Relaxed structures: Ga2Se2Te

In Ga2Se2Te, one Ga atom in 12 was replaced by Na or Hf. All runs used one cell of 30 atoms, in which the atoms and the lattice relaxed.

Na substituting for Ga in Ga2Se2Te (I41md), 1 in 12, relaxed in r2SCAN (VASP):
30
Lattice="0 7.4012 0.1201 7.4666 0 0 3.7333 -3.9678 -16.5323" pbc="T T T"
Na 3.733 -1.944 -16.471
Te 7.467 -0.27 -15.15
Se 3.733 1.48 -14.181
Se 3.733 -2.118 -13.709
Ga 5.363 -0.344 -13.645
Ga 9.571 -0.344 -13.645
Te 7.467 3.71 -12.468
Se 5.64 -0.023 -11.227
Se 9.293 -0.023 -11.227
Ga 7.467 -1.673 -10.976
Ga 7.467 1.611 -10.986
Te 3.733 3.648 -9.765
Se 7.467 -1.982 -8.547
Se 7.467 1.796 -8.53
Ga 5.802 3.599 -8.228
Ga 9.131 3.599 -8.228
Te 3.733 -0.199 -7.157
Se 1.918 3.512 -5.793
Se 5.548 3.512 -5.793
Ga 3.733 1.839 -5.601
Ga 3.733 5.179 -5.438
Te 7.467 -0.943 -3.972
Se 3.733 1.649 -3.177
Se 3.733 5.35 -3.001
Ga 2.195 -0.193 -2.602
Ga 5.272 -0.193 -2.602
Te 7.467 4.335 -2.104
Se 1.956 -0.004 -0.295
Se 5.511 -0.004 -0.295
Ga 7.467 6.023 0.004

Na substituting for Ga in Ga2Se2Te (I41md), 1 in 12, relaxed in PBEsol (GPAW):
30
Lattice="0 7.2953 0.0962 7.4057 0 0 3.7028 -3.8594 -16.4265" pbc="T T T"
Na 3.703 -1.833 -16.288
Te 7.406 -0.347 -15.056
Se 3.703 1.405 -14.152
Se 3.703 -2.206 -13.523
Ga 5.321 -0.403 -13.535
Ga 9.491 -0.403 -13.535
Te 7.406 3.764 -12.456
Se 5.553 0.057 -11.134
Se 9.258 0.057 -11.134
Ga 7.406 1.68 -10.958
Ga 7.406 -1.567 -10.882
Te 3.703 3.72 -9.76
Se 7.406 1.794 -8.495
Se 7.406 -1.85 -8.45
Ga 5.75 3.609 -8.201
Ga 9.062 3.609 -8.201
Te 3.703 -0.177 -7.177
Se 1.866 3.495 -5.758
Se 5.539 3.495 -5.758
Ga 3.703 1.836 -5.591
Ga 3.703 5.141 -5.432
Te 7.406 -0.896 -3.995
Se 3.703 1.693 -3.154
Se 3.703 5.257 -2.99
Ga 2.17 -0.164 -2.592
Ga 5.236 -0.164 -2.592
Te 7.406 4.254 -2.211
Se 1.961 -0.003 -0.262
Se 5.445 -0.003 -0.262
Ga 7.406 5.897 -0.075

Hf substituting for Ga in Ga2Se2Te (I41md), 1 in 12, relaxed in r2SCAN (VASP):
30
Lattice="0 7.4632 0.0302 7.3315 0 0 3.6657 -3.7981 -16.3353" pbc="T T T"
Hf 3.666 -2.221 -16.244
Te 7.331 -0.146 -15.141
Se 3.666 1.744 -13.952
Se 3.666 -1.896 -13.687
Ga 5.311 -0.019 -13.547
Ga 9.352 -0.019 -13.547
Te 7.331 3.76 -12.399
Se 5.524 0.026 -11.133
Se 9.139 0.026 -11.133
Ga 7.331 -1.653 -10.851
Ga 7.331 1.7 -10.844
Te 3.666 3.741 -9.73
Se 7.331 -1.897 -8.436
Se 7.331 1.907 -8.425
Ga 5.683 3.735 -8.137
Ga 8.98 3.735 -8.137
Te 3.666 -0.001 -7.02
Se 1.854 3.725 -5.721
Se 5.478 3.725 -5.721
Ga 3.666 2.051 -5.45
Ga 3.666 5.398 -5.439
Te 7.331 -0.045 -4.356
Se 3.666 1.832 -3.023
Se 3.666 5.628 -3.028
Ga 2.022 0.008 -2.768
Ga 5.309 0.008 -2.768
Te 7.331 3.516 -1.746
Se 1.872 7.37 -0.298
Se 5.459 7.37 -0.298
Ga 7.331 5.647 -0.132

Hf substituting for Ga in Ga2Se2Te (I41md), 1 in 12, relaxed in PBEsol (GPAW):
30
Lattice="0 7.3799 0.0127 7.25 0 0 3.625 -3.7182 -16.1029" pbc="T T T"
Hf 3.625 -2.171 -15.961
Te 7.25 -0.233 -15.027
Se 3.625 1.742 -13.787
Se 3.625 -1.956 -13.406
Ga 5.255 -0.05 -13.403
Ga 9.245 -0.05 -13.403
Te 7.25 3.761 -12.308
Se 5.426 0.061 -10.981
Se 9.074 0.061 -10.981
Ga 7.25 -1.6 -10.708
Ga 7.25 1.722 -10.73
Te 3.625 3.733 -9.664
Se 7.25 -1.808 -8.286
Se 7.25 1.877 -8.299
Ga 5.615 3.722 -8.042
Ga 8.885 3.722 -8.042
Te 3.625 0.051 -6.953
Se 1.793 3.729 -5.615
Se 5.457 3.729 -5.615
Ga 3.625 2.076 -5.352
Ga 3.625 5.386 -5.374
Te 7.25 0.01 -4.339
Se 3.625 5.58 -2.959
Se 3.625 1.905 -2.913
Ga 1.991 0.063 -2.716
Ga 5.259 0.063 -2.716
Te 7.25 3.422 -1.779
Se 1.879 7.268 -0.254
Se 5.371 7.268 -0.254
Ga 7.25 5.553 -0.189
